Mo4ZrSTe9 (Cm)

This crystal was modelled from Hf4ZrSTe9 (Cm; itself made from HfTe2 by substitution) by replacing Hf by Mo.

r2SCAN+rVV10: meta-GGA DFT, gave the structure
HSE06: hybrid DFT, at the r2SCAN+rVV10 geometry
rVV10: plane-wave DFT, relaxed for itself

Computing times, on virtual CPUs of a shared AMD EPYC server
Method | k-points | One run
r2SCAN+rVV10 | 7×3×7 | 2.9 min on 2 CPUs
rVV10 | 7×3×7 | 1.9 min on 2 CPUs
r2SCAN | 7×3×7 | 2.8 min on 2 CPUs
HSE06 | 7×3×7 | 2.8 min on 16 CPUs
One run is the wall time to compute the 15-atom cell from scratch, at fixed geometry with those k-points, plus any analysis of its bands, orbitals and charges, which differs between methods.

The formation energy's elemental references include the S8 molecule. HSE06 tends to make a metal's bands too wide and its moments too large, so a GGA is often nearer to measurement. The density of states is a broadened average over interpolated bands, and can be 20% or more from the value at the Fermi level itself.

The crystal is monoclinic (Cm). Its primitive cell in POSCAR format:
Mo4ZrSTe9
1.0
0 3.5604 0
-1.4877 0 9.3641
11.6419 -1.7802 0.2626
S Zr Te Mo
1 1 9 4
Direct
0.1713 0.8787 0.3427
0.1859 0.6281 0.3718
0.0121 0.7145 0.0242
0.3921 0.4928 0.7842
0.5998 0.5131 0.1995
0.978 0.254 0.956
0.2235 0.331 0.447
0.6012 0.1164 0.2025
0.8066 0.077 0.6133
0.4282 0.9456 0.8563
0.7857 0.6538 0.5714
0.0229 0.9933 0.0458
0.5932 0.8296 0.1864
0.8159 0.3642 0.6317
0.3836 0.208 0.7673

Property | Method and value
Formation energy (eV/atom) | r2SCAN+rVV10 gives −0.451, rVV10 gives −0.327
Volume per atom (Å³) | r2SCAN+rVV10 gives 25.97, rVV10 gives 26.71
Density of states within 0.4 eV of E_F (states/eV per atom) | r2SCAN+rVV10 gives 0.32, HSE06 gives 0.21, rVV10 gives 0.41

It has no band gap in r2SCAN+rVV10, and the states at the Fermi level are mainly Te p and Mo d. It has none in HSE06 either.